Crystal record: Zn8S4Se3Te (Pm)

Zn8S4Se3Te was modelled from Cd8S4Se3Te (Pm; itself made from CdS by substitution) by replacing Cd by Zn.

How was it computed?
We optimised the atoms and lattice with plane-wave PBE, keeping the symmetry. For comparison we relaxed it with the machine-learned potential PET-OMAD-S and r2SCAN+D4.

Computing times, on virtual CPUs of a shared Intel Xeon (Granite Rapids) server
Method | k-points | One run
PBE | 4×6×2 | 2.9 min on 2 CPUs
r2SCAN+D4 | 4×6×2 | 3.9 min on 1 CPU
PET-OMAD-S | n/a | under 1 s on 1 CPU
One run is the wall time to compute the 16-atom cell from scratch, at fixed geometry with those k-points, plus any analysis of its bands, orbitals and charges, which differs between methods.

Spin-orbit coupling is left out of the properties listed below, though the crystal holds Te. The formation energy's elemental references include the S8 molecule.

Where are the atoms?
Monoclinic, Pm (No. 6), with a = 6.911 Å, b = 3.994 Å, c = 13.246 Å, β = 100.1°
S 1a (0.184, 0, 0.5612), 1b (0.936, 1/2, 0.3207), 1a (0.931, 0, 0.8006), 1b (0.690, 1/2, 0.5625)
Se 1b (0.438, 1/2, 0.8061), 1a (0.694, 0, 0.0652), 1a (0.444, 0, 0.3219)
Zn 1a (0.981, 0, 0.9802), 1b (0.756, 1/2, 0.7424), 1a (0.504, 0, 0.5110), 1b (0.243, 1/2, 0.2648), 1b (0.512, 1/2, 0.9959), 1a (0.239, 0, 0.7434), 1b (0.000, 1/2, 0.5032), 1a (0.764, 0, 0.2575)
Te 1b (0.184, 1/2, 0.0631)

What does the calculation predict?
Property | PBE | PET-OMAD-S | r2SCAN+D4
Band gap (eV) | 0.67 | n/a | 1.31
Formation energy (eV/atom) | −0.705 | −0.689 | −0.873
Volume per atom (Å³) | 22.50 | 21.39 | 21.53
Bulk modulus (GPa) | n/a | 66 | n/a

In PBE the gap is direct; the valence edge is mainly Te p; the conduction edge is mainly Zn s.

What is known of its stability?
At 0 K, PET-OMAD-S finds no imaginary vibration in a supercell of 64 atoms.